Relaxed structures: CaSrZr2O6

In CaSrZr2O6, every Zr atom was replaced by Ti, Nb or Sn. Each began in the structure of CaSrZr2O6, and the atoms and the lattice relaxed within its symmetry.

CaSrTi2O6 (P4/mmm), held on the lattice of CaSrZr2O6, relaxed in PBEsol (VASP):
{"group": "P4/mmm", "cell": {"a": 4.117, "c": 8.233}, "sites": [["Ca", "1d", 0.5, 0.5, 0.5], ["O", "1a", 0, 0, 0], ["O", "1b", 0, 0, 0.5], ["O", "4i", 0, 0.5, 0.2563], ["Sr", "1c", 0.5, 0.5, 0], ["Ti", "2g", 0, 0, 0.2551]]}
